Trigonal VIn3Ga from first principles

VIn3Ga was modelled from MnGa4 (Im-3m) by replacing Mn by V, then replacing 75% of the Ga by In in an ordered pattern.

The geometry is from r2SCAN (VASP, 500 eV cutoff) under symmetry constraints. Values from PBEsol (VASP) and the machine-learned potential MACE-MPA-0 follow a separate relaxation.

Computing times, on virtual CPUs of a shared AMD EPYC server
Method | k-points | One run
r2SCAN (VASP) | 10×10×10 | not given
PBEsol (VASP) | 10×10×10 | not given
MACE-MPA-0 | n/a | under 1 s on 1 CPU
PBEsol+DMFT (w2dynamics) | 8×8×8 | 6.6 min on 8 CPUs
One run is the wall time to compute the 5-atom cell from scratch, at fixed geometry with those k-points, plus any analysis of its bands, orbitals and charges, which differs between methods. DMFT's k-points and times are for primitive cells, which can have fewer atoms, and one run covers its bands and all the iterations of its loop.

r2SCAN tends to overstate a metal's moments. Bulk VIn3Ga was computed with parallel spins. At its relaxed geometry under PBEsol, one antiparallel start ends about 15 meV per magnetic atom higher, and no other order was tried. That test may not hold for r2SCAN, which finds much larger moments.

Formation energy (eV/atom): r2SCAN gives −0.031, PBEsol gives 0.055, MACE-MPA-0 gives 0.065
Spin moment per atom (μB): r2SCAN gives 0.20, PBEsol gives 0.16
Volume per atom (Å³): r2SCAN gives 23.64, PBEsol gives 23.02, MACE-MPA-0 gives 23.46
Bulk modulus (GPa): MACE-MPA-0 gives 59

It has no band gap in r2SCAN, and the states at the Fermi level are mainly V d and In p. Dynamical mean-field theory (PBEsol+DMFT in w2dynamics; U = 4.9 eV and J = 0.64 eV on V d) describes the paramagnet at 600 K. Such results depend on U and J. The paramagnet is a metal whose quasiparticles are damped, so its mass enhancement is rough. It has a mass enhancement of 1.6 and unscreened d moments of up to 0.9 μB.

At 0 K, MACE-MPA-0 finds no imaginary vibration in a supercell of 40 atoms. Its r2SCAN energy of mixing from VGa4 and VIn4 in the Im-3m structure is +11 meV/atom.

data_VIn3Ga
_symmetry_space_group_name_H-M 'R-3m'
_symmetry_Int_Tables_number 166
_cell_length_a 8.992
_cell_length_b 8.992
_cell_length_c 5.065
_cell_angle_alpha 90
_cell_angle_beta 90
_cell_angle_gamma 120
loop_
_atom_site_label
_atom_site_fract_x
_atom_site_fract_y
_atom_site_fract_z
V1 0 0 0
In1 0 0.5 0.5
Ga1 0 0 0.5